Relaxed structures: SrMg2As2

Films of SrMg2As2 with (10-11) faces were cut to different thicknesses. Each has the bulk's composition, and bare surfaces. The in-plane lattice was held at the bulk's, and all atoms relaxed.

SrMg2As2 (P-3m1), relaxed in BEEF-vdW (VASP):
{"group": "P-3m1", "cell": {"a": 4.456, "c": 7.486}, "sites": [["As", "2d", "1/3", "2/3", 0.7383], ["Mg", "2d", "1/3", "2/3", 0.3727], ["Sr", "1a", 0, 0, 0]]}

The (10-11) surface of SrMg2As2 (P-3m1), 6.8 Å film, relaxed in HSE06 (our DFT code):
10
Lattice="4.4164 0 0 -2.2082 8.3424 0 0 0 18.3795" pbc="T T F"
Mg 0 6.497 6.814
As 2.208 7.808 7.143
Sr 2.208 1.814 7.493
As 0 4.082 7.766
Mg 2.208 5.352 8.593
Mg 2.208 8.308 9.786
As 2.208 1.236 10.614
Sr 0 3.504 10.886
As 2.208 5.852 11.237
Mg 0 7.164 11.566

The (10-11) surface of SrMg2As2 (P-3m1), 6.8 Å film, relaxed in PBEsol (our DFT code):
10
Lattice="4.3961 0 0 -2.1981 8.2631 0 0 0 18.3795" pbc="T T F"
Mg 0 6.425 6.817
As 2.198 7.75 7.144
Sr 2.198 1.788 7.506
As 0 4.013 7.779
Mg 2.198 5.294 8.6
Mg 2.198 8.237 9.78
As 2.198 1.255 10.6
Sr 0 3.48 10.873
As 2.198 5.781 11.236
Mg 0 7.106 11.563

The (10-11) surface of SrMg2As2 (P-3m1), 6.8 Å film, relaxed in r2SCAN (our DFT code):
10
Lattice="4.4134 0 0 -2.2067 8.343 0 0 0 18.3795" pbc="T T F"
Mg 0 6.498 6.811
As 2.207 7.805 7.152
Sr 2.207 1.817 7.487
As 0 4.087 7.771
Mg 2.207 5.354 8.587
Mg 2.207 8.308 9.792
As 2.207 1.232 10.608
Sr 0 3.501 10.892
As 2.207 5.856 11.228
Mg 0 7.164 11.569

The (10-11) surface of SrMg2As2 (P-3m1), 6.8 Å film, relaxed in BEEF-vdW (VASP):
10
Lattice="4.456 0 0 -2.228 8.4214 0 0 0 18.3795" pbc="T T F"
Mg 0 6.548 6.785
As 2.228 7.881 7.116
Sr 2.228 1.827 7.481
As 0 4.116 7.759
Mg 2.228 5.413 8.591
Mg 2.228 8.377 9.789
As 2.228 1.253 10.621
Sr 0 3.541 10.899
As 2.228 5.909 11.264
Mg 0 7.242 11.595

The (10-11) surface of SrMg2As2 (P-3m1), 10.1 Å film, relaxed in HSE06 (our DFT code):
15
Lattice="4.4164 0 0 -2.2082 8.3424 0 0 0 21.7587" pbc="T T F"
Mg 0 6.512 6.81
As 2.208 7.819 7.188
Sr 2.208 1.822 7.491
As 0 4.082 7.701
Mg 2.208 5.331 8.55
Mg 2.208 8.245 9.848
As 2.208 1.222 10.583
Sr 0 3.545 10.879
As 2.208 5.869 11.176
Mg 0 7.188 11.91
Mg 2.208 1.76 13.209
As 0 3.009 14.058
Sr 2.208 5.269 14.268
As 0 7.614 14.571
Mg 0 0.579 14.949

The (10-11) surface of SrMg2As2 (P-3m1), 10.1 Å film, relaxed in PBEsol (our DFT code):
15
Lattice="4.3961 0 0 -2.1981 8.2631 0 0 0 21.7587" pbc="T T F"
Mg 0 6.43 6.821
As 2.198 7.75 7.199
Sr 2.198 1.785 7.514
As 0 4.004 7.726
Mg 2.198 5.263 8.565
Mg 2.198 8.167 9.851
As 2.198 1.231 10.574
Sr 0 3.512 10.879
As 2.198 5.792 11.184
Mg 0 7.12 11.908
Mg 2.198 1.76 13.193
As 0 3.02 14.033
Sr 2.198 5.238 14.245
As 0 7.537 14.56
Mg 0 0.594 14.937

The (10-11) surface of SrMg2As2 (P-3m1), 10.1 Å film, relaxed in r2SCAN (our DFT code):
15
Lattice="4.4134 0 0 -2.2067 8.343 0 0 0 21.7587" pbc="T T F"
Mg 0 6.516 6.808
As 2.207 7.819 7.195
Sr 2.207 1.826 7.487
As 0 4.09 7.707
Mg 2.207 5.338 8.546
Mg 2.207 8.248 9.852
As 2.207 1.22 10.586
Sr 0 3.546 10.879
As 2.207 5.872 11.173
Mg 0 7.186 11.906
Mg 2.207 1.753 13.212
As 0 3.002 14.052
Sr 2.207 5.265 14.271
As 0 7.616 14.563
Mg 0 0.575 14.951

The (10-11) surface of SrMg2As2 (P-3m1), 10.1 Å film, relaxed in BEEF-vdW (VASP):
15
Lattice="4.456 0 0 -2.228 8.4214 0 0 0 21.7587" pbc="T T F"
Mg 0 6.563 6.763
As 2.228 7.89 7.151
Sr 2.228 1.836 7.46
As 0 4.115 7.673
Mg 2.228 5.388 8.527
Mg 2.228 8.314 9.84
As 2.228 1.236 10.574
Sr 0 3.579 10.879
As 2.228 5.922 11.184
Mg 0 7.265 11.919
Mg 2.228 1.77 13.232
As 0 3.044 14.086
Sr 2.228 5.322 14.299
As 0 7.689 14.608
Mg 0 0.596 14.995

The (10-11) surface of SrMg2As2 (P-3m1), 13.5 Å film, relaxed in HSE06 (our DFT code):
20
Lattice="4.4164 0 0 -2.2082 8.3424 0 0 0 25.138" pbc="T T F"
Mg 0 6.526 6.798
As 2.208 7.834 7.18
Sr 2.208 1.83 7.491
As 0 4.091 7.681
Mg 2.208 5.342 8.529
Mg 2.208 8.25 9.845
As 2.208 1.226 10.602
Sr 0 3.556 10.862
As 2.208 5.869 11.145
Mg 0 7.17 11.888
Mg 2.208 1.694 13.251
As 0 2.995 13.993
Sr 2.208 5.308 14.276
As 0 7.637 14.536
Mg 0 0.614 15.293
Mg 0 3.522 16.609
As 2.208 4.773 17.457
Sr 0 7.033 17.647
As 0 1.029 17.958
Mg 2.208 2.338 18.34

The (10-11) surface of SrMg2As2 (P-3m1), 13.5 Å film, relaxed in PBEsol (our DFT code):
20
Lattice="4.3961 0 0 -2.1981 8.2631 0 0 0 25.138" pbc="T T F"
Mg 0 6.433 6.818
As 2.198 7.755 7.201
Sr 2.198 1.783 7.525
As 0 4.003 7.715
Mg 2.198 5.264 8.555
Mg 2.198 8.16 9.858
As 2.198 1.225 10.604
Sr 0 3.512 10.871
As 2.198 5.782 11.165
Mg 0 7.091 11.894
Mg 2.198 1.688 13.244
As 0 2.997 13.973
Sr 2.198 5.267 14.267
As 0 7.555 14.534
Mg 0 0.619 15.28
Mg 0 3.516 16.583
As 2.198 4.777 17.423
Sr 0 6.996 17.613
As 0 1.024 17.937
Mg 2.198 2.346 18.32

The (10-11) surface of SrMg2As2 (P-3m1), 13.5 Å film, relaxed in r2SCAN (our DFT code):
20
Lattice="4.4134 0 0 -2.2067 8.343 0 0 0 25.138" pbc="T T F"
Mg 0 6.53 6.797
As 2.207 7.835 7.188
Sr 2.207 1.836 7.487
As 0 4.099 7.689
Mg 2.207 5.349 8.527
Mg 2.207 8.254 9.85
As 2.207 1.226 10.605
Sr 0 3.557 10.864
As 2.207 5.874 11.142
Mg 0 7.172 11.887
Mg 2.207 1.692 13.251
As 0 2.99 13.996
Sr 2.207 5.307 14.274
As 0 7.638 14.533
Mg 0 0.61 15.288
Mg 0 3.515 16.611
As 2.207 4.765 17.449
Sr 0 7.029 17.651
As 0 1.03 17.95
Mg 2.207 2.334 18.341

The (10-11) surface of SrMg2As2 (P-3m1), 13.5 Å film, relaxed in BEEF-vdW (VASP):
20
Lattice="4.456 0 0 -2.228 8.4214 0 0 0 25.138" pbc="T T F"
Mg 0 6.574 6.734
As 2.228 7.904 7.128
Sr 2.228 1.841 7.446
As 0 4.121 7.635
Mg 2.228 5.397 8.488
Mg 2.228 8.313 9.825
As 2.228 1.236 10.581
Sr 0 3.589 10.842
As 2.228 5.918 11.138
Mg 0 7.241 11.882
Mg 2.228 1.707 13.256
As 0 3.029 14
Sr 2.228 5.359 14.296
As 0 7.712 14.557
Mg 0 0.634 15.313
Mg 0 3.551 16.65
As 2.228 4.827 17.503
Sr 0 7.107 17.692
As 0 1.044 18.01
Mg 2.228 2.374 18.404

The (10-11) surface of SrMg2As2 (P-3m1), 16.9 Å film, relaxed in HSE06 (our DFT code):
25
Lattice="4.4164 0 0 -2.2082 8.3424 0 0 0 28.5173" pbc="T T F"
Mg 0 6.535 6.789
As 2.208 7.844 7.17
Sr 2.208 1.841 7.479
As 0 4.1 7.672
Mg 2.208 5.349 8.518
Mg 2.208 8.262 9.834
As 2.208 1.241 10.593
Sr 0 3.565 10.858
As 2.208 5.877 11.131
Mg 0 7.181 11.87
Mg 2.208 1.698 13.247
As 0 2.998 14.011
Sr 2.208 5.318 14.259
As 0 7.638 14.506
Mg 0 0.596 15.27
Mg 0 3.456 16.648
As 2.208 4.759 17.387
Sr 0 7.072 17.659
As 0 1.053 17.925
Mg 2.208 2.374 18.683
Mg 2.208 5.287 19.999
As 0 6.537 20.845
Sr 0 0.453 21.038
As 2.208 2.792 21.347
Mg 0 4.102 21.728

The (10-11) surface of SrMg2As2 (P-3m1), 16.9 Å film, relaxed in PBEsol (our DFT code):
25
Lattice="4.3961 0 0 -2.1981 8.2631 0 0 0 28.5173" pbc="T T F"
Mg 0 6.43 6.82
As 2.198 7.753 7.201
Sr 2.198 1.782 7.523
As 0 3.999 7.717
Mg 2.198 5.26 8.554
Mg 2.198 8.161 9.856
As 2.198 1.228 10.604
Sr 0 3.51 10.878
As 2.198 5.78 11.16
Mg 0 7.092 11.887
Mg 2.198 1.682 13.25
As 0 2.99 14.001
Sr 2.198 5.268 14.259
As 0 7.545 14.517
Mg 0 0.591 15.267
Mg 0 3.443 16.631
As 2.198 4.756 17.357
Sr 0 7.025 17.64
As 0 1.044 17.913
Mg 2.198 2.374 18.661
Mg 2.198 5.276 19.963
As 0 6.536 20.801
Sr 0 0.49 20.994
As 2.198 2.782 21.317
Mg 0 4.105 21.697

The (10-11) surface of SrMg2As2 (P-3m1), 16.9 Å film, relaxed in r2SCAN (our DFT code):
25
Lattice="4.4134 0 0 -2.2067 8.343 0 0 0 28.5173" pbc="T T F"
Mg 0 6.538 6.79
As 2.207 7.843 7.18
Sr 2.207 1.845 7.477
As 0 4.107 7.681
Mg 2.207 5.356 8.518
Mg 2.207 8.265 9.84
As 2.207 1.24 10.596
Sr 0 3.566 10.861
As 2.207 5.882 11.13
Mg 0 7.183 11.87
Mg 2.207 1.698 13.248
As 0 2.995 14.013
Sr 2.207 5.319 14.259
As 0 7.642 14.505
Mg 0 0.597 15.269
Mg 0 3.454 16.647
As 2.207 4.755 17.388
Sr 0 7.071 17.656
As 0 1.054 17.921
Mg 2.207 2.372 18.678
Mg 2.207 5.281 19.999
As 0 6.53 20.836
Sr 0 0.449 21.04
As 2.207 2.794 21.338
Mg 0 4.099 21.728

The (10-11) surface of SrMg2As2 (P-3m1), 16.9 Å film, relaxed in BEEF-vdW (VASP):
25
Lattice="4.456 0 0 -2.228 8.4214 0 0 0 28.5173" pbc="T T F"
Mg 0 6.58 6.714
As 2.228 7.91 7.103
Sr 2.228 1.849 7.42
As 0 4.126 7.612
Mg 2.228 5.401 8.464
Mg 2.228 8.324 9.796
As 2.228 1.249 10.555
Sr 0 3.596 10.824
As 2.228 5.925 11.107
Mg 0 7.252 11.849
Mg 2.228 1.708 13.238
As 0 3.028 14.005
Sr 2.228 5.369 14.259
As 0 7.709 14.513
Mg 0 0.608 15.28
Mg 0 3.485 16.668
As 2.228 4.812 17.41
Sr 0 7.141 17.694
As 0 1.067 17.962
Mg 2.228 2.413 18.722
Mg 2.228 5.336 20.054
As 0 6.611 20.905
Sr 0 0.467 21.098
As 2.228 2.827 21.415
Mg 0 4.157 21.803
